Relaxed structures: Cs2AgInBr6

In Cs2AgInBr6, every Br atom was replaced by F, Cl or I. Each began in the structure of Cs2AgInBr6, and the atoms and the lattice relaxed within its symmetry.

Cs2AgInF6 (Fm-3m), relaxed in r2SCAN (VASP):
{"group": "Fm-3m", "cell": {"a": 9.058}, "sites": [["Ag", "4b", 0, 0, 0.5], ["Cs", "8c", 0.25, 0.25, 0.25], ["F", "24e", 0, 0, 0.2309], ["In", "4a", 0, 0, 0]]}

Cs2AgInI6 (Fm-3m), unstable to distortion according to a learned potential, relaxed in r2SCAN (VASP):
{"group": "Fm-3m", "cell": {"a": 11.906}, "sites": [["Ag", "4b", 0, 0, 0.5], ["Cs", "8c", 0.25, 0.25, 0.25], ["I", "24e", 0, 0, 0.2477], ["In", "4a", 0, 0, 0]]}

Cs2AgInI6 (Fm-3m), unstable to distortion according to a learned potential, relaxed in PBEsol (GPAW):
{"group": "Fm-3m", "cell": {"a": 11.718}, "sites": [["Ag", "4b", 0, 0, 0.5], ["Cs", "8c", 0.25, 0.25, 0.25], ["I", "24e", 0, 0, 0.2498], ["In", "4a", 0, 0, 0]]}

Cs2AgInCl6 (Fm-3m), held on the lattice of Cs2AgInBr6, relaxed in r2SCAN (VASP):
{"group": "Fm-3m", "cell": {"a": 11.067}, "sites": [["Ag", "4b", 0, 0, 0.5], ["Cl", "24e", 0, 0, 0.2342], ["Cs", "8c", 0.25, 0.25, 0.25], ["In", "4a", 0, 0, 0]]}

Cs2AgInCl6 (Fm-3m), held on the lattice of Cs2AgInBr6, relaxed in PBEsol (GPAW):
{"group": "Fm-3m", "cell": {"a": 10.922}, "sites": [["Ag", "4b", 0, 0, 0.5], ["Cl", "24e", 0, 0, 0.2369], ["Cs", "8c", 0.25, 0.25, 0.25], ["In", "4a", 0, 0, 0]]}
